Computed properties of CaGaSi3 (Fmm2)

This crystal was modelled from CaGa4 (C2/m) by replacing 75% of the Ga by Si in an ordered pattern.

Method
PBE: plane-wave DFT (VASP), gave the structure

Computing times, on virtual CPUs of a shared server
Method | k-points | One run
PBE (VASP) | 9×9×7 | 3.5 min on 1 CPU
One run is the wall time to compute the 5-atom cell from scratch, at fixed geometry with those k-points, plus any analysis of its bands, orbitals and charges, which differs between methods.

The cell's proportions changed by 30% as it relaxed. The density of states is a broadened average over interpolated bands, and can be 20% or more from the value at the Fermi level itself.

Structure
The crystal is orthorhombic (Fmm2). Its primitive cell in JSON:
{"lattice_angstrom": [[3.4172, -3.1075, -0.0145], [3.4172, 3.1075, -0.0145], [-3.3979, 0.0, 4.5679]], "species": ["Ca", "Ga", "Si", "Si", "Si"], "fractional": [[0.9975, 0.9975, 0.995], [0.3692, 0.3692, 0.7384], [0.642, 0.642, 0.2839], [0.7457, 0.2457, 0.4913], [0.2457, 0.7457, 0.4913]]}

Stability
The machine-learned potential MACE-MPA-0 relaxes the crystal into a higher symmetry, or very nearly so.

Properties
Method | Formation energy (eV/atom) | Volume per atom (Å³) | Density of states within 0.4 eV of E_F (states/eV per atom)
PBE | −0.124 | 19.34 | 0.32

It has no band gap in PBE.